SrCu6As2 (P4/mmm)

The starting structure is a calculated one from the Alexandria database (agm002146290).

VASP relaxed the cell in r2SCAN, with PBE PAW potentials (Cu, As, Sr_sv), a 500 eV cutoff, Gaussian smearing of 0.1 eV. That geometry also served for the hybrid HSE06 (VASP). A copy was also relaxed with PBEsol (VASP) and the machine-learned potential PET-OMAD-S.

Computing times, on virtual CPUs of a shared Intel Xeon server
Method | k-points | One run
r2SCAN (VASP) | 8×8×4 | not given
r2SCAN (GPAW) | 8×8×4 | 1.8 min on 8 CPUs
PBEsol (VASP) | 8×8×4 | not given
mBEEF (VASP) | 8×8×4 | not given
HSE06 (VASP) | 8×8×4 | not given
PET-OMAD-S | n/a | under 1 s on 1 CPU
One run is the wall time to compute the 9-atom cell from scratch, at fixed geometry with those k-points, plus any analysis of its bands, orbitals and charges, which differs between methods. HSE06 (VASP) takes its exact exchange from every second k-point along each axis.

HSE06 tends to make a metal's bands too wide and its moments too large, so a GGA is often nearer to measurement. The density of states is a broadened average over interpolated bands, and can be 20% or more from the value at the Fermi level itself.

data_SrCu6As2
_symmetry_space_group_name_H-M 'P4/mmm'
_symmetry_Int_Tables_number 123
_cell_length_a 4.117
_cell_length_b 4.117
_cell_length_c 8.52
_cell_angle_alpha 90
_cell_angle_beta 90
_cell_angle_gamma 90
loop_
_atom_site_label
_atom_site_fract_x
_atom_site_fract_y
_atom_site_fract_z
Cu1 0 0 0.5
Cu2 0.5 0.5 0.5
Cu3 0 0.5 0.3345
As1 0.5 0.5 0.1874
Sr1 0 0 0

Method | Formation energy (eV/atom) | Volume per atom (Å³) | Bulk modulus (GPa) | Density of states at E_F (states/eV per atom)
r2SCAN | −0.321 | 16.04 | n/a | 0.27
HSE06 | n/a | n/a | n/a | 0.17
PBEsol | −0.271 | 15.60 | n/a | 0.31
PET-OMAD-S | −0.267 | 15.53 | 74 | n/a

It has no band gap in r2SCAN. It has none in HSE06 either.

At 0 K, PET-OMAD-S finds no imaginary vibration in a supercell of 36 atoms.